Crystal record: Ca6Cr5O15 (P1)

The starting structure is that of Sr6Rh5O15 (R32), with Rh replaced by Cr, and Sr replaced by Ca.

Method
VASP relaxed the atoms and the lattice in PBE+U, with PBE PAW potentials (O, Ca_pv, Cr_pv), a 520 eV cutoff, Gaussian smearing of 0.05 eV, U = 3.7 eV on Cr d and 3×3×3 k-points along the computed cell's own vectors. r2SCAN was run once at that geometry, with no U, from the same starting spins. Its potential for Cr has the 3p shell in the core. The spins are collinear and spin–orbit coupling is left out, so no moment has an orbital part. An atom's moment is the part within a sphere round it, so the atoms' moments needn't add up to the cell's. In a test, such moments on V to Ni lay typically 0.2 to 0.4 μB from measured ordered moments. In a test, a search of spin orders like the one below ended with antiparallel spins for three in four known antiferromagnets, and with parallel ones for seven in eight ferromagnets.

Computing times, on virtual CPUs of a shared Intel Xeon server
Method | k-points | Work | Runs | Total CPU time
PBE+U (VASP) | 3×3×3 | 1 cell of 26 atoms, relaxed | 25 | 11 h
r2SCAN (VASP) | 3×3×3 | 1 cell of 26 atoms, fixed geometry | 1 | 74 min
A total includes any relaxation, mostly from another method's geometry, and further runs for band edges, spin states, other properties or references, whose cells and meshes can differ.

The PBE+U formation energy is against the pure elements, each relaxed by the same method but with no U on Cr. It includes the fitted corrections of Wang et al. (2021) that the Materials Project uses: −0.687 eV for each O and −1.999 eV for each Cr. In a test on known compounds, such values lay typically 0.05 eV per atom from measured enthalpies, and over 0.18 in one case of ten. It doesn't show whether the crystal is stable against other compounds.

Results
Net spin moment of the 26-atom cell: PBE+U gives 2.00 μB, r2SCAN gives 2.01 μB
Formation energy: PBE+U gives −2.701 eV/atom
Volume: PBE+U gives 12.31 Å³ per atom

In PBE+U the state given has antiparallel spins that don't cancel, and a gap at the computed k-points. Its spins started with sizes of 4 μB on Cr. The crystal was first relaxed from a start with parallel spins, and two other patterns of signs were then tried at that geometry. The lower lay 2 meV per atom of Cr below the first state, so it was relaxed in its turn and was taken further. The first had parallel spins, with a net moment of 12.00 μB for this cell. So small a difference leaves the true order open. While the symmetry was kept, the lowest of these states had partly filled d levels and no gap. So it was relaxed again with no symmetry, which lets the d orbitals fill otherwise. That lowered it by 18 meV per atom, and gave the structure and values here. The orders weren't compared again. Any distortions of under 0.02 Å were then averaged out. The crystal started in the space group R32 and ended in P1. That change may belong to this one state at 0 K, and need not be seen in a sample.

Structure
The crystal is triclinic (P1). Its 26-atom cell in extended XYZ format, in Å:
26
Lattice="4.6931 2.6767 4.2197 -4.7089 2.6856 4.2314 -0.0002 -5.3693 4.23" pbc="T T T"
O 1.191 0.836 5.052
O -1.394 0.604 5.134
O 0.166 -1.437 5.148
O 1.021 -1.094 7.671
O 0.429 1.354 7.582
O -1.463 -0.364 7.659
O 3.144 2.654 4.196
O 0.756 4.027 8.429
O 0.737 -4.018 4.204
O -0.823 -1.235 2.632
O 1.535 -0.092 2.535
O 1.542 0.154 10.118
O -0.595 -1.453 10.111
O -0.924 1.224 10.071
O -0.665 1.359 2.613
Ca -1.42 2.822 8.308
Ca 3.196 -0.2 8.378
Ca -1.848 -2.639 8.417
Ca 1.667 2.782 6.263
Ca 1.635 -2.809 6.298
Ca -3.335 0.051 6.332
Cr -0.018 -0.01 11.397
Cr 0.001 -0.005 1.249
Cr 0.026 -0.048 8.903
Cr 0.014 0.088 3.84
Cr -0.102 -0.017 6.361

Spin moments in μB, in the same order of atoms:
PBE+U: 0.04 −0.02 −0.02 −0.02 −0.06 −0.03 −0.01 −0.01 0.00 0.04 0.00 −0.02 −0.02 −0.02 0.05 0.00 0.00 0.00 0.01 0.00 0.00 2.77 −2.84 2.15 −2.09 2.06
r2SCAN: 0.04 −0.01 −0.03 0.01 −0.06 −0.01 −0.01 −0.01 0.00 0.03 −0.03 0.00 0.00 0.00 0.04 0.00 0.00 0.00 0.01 0.00 0.00 2.53 −2.69 2.18 −2.03 1.95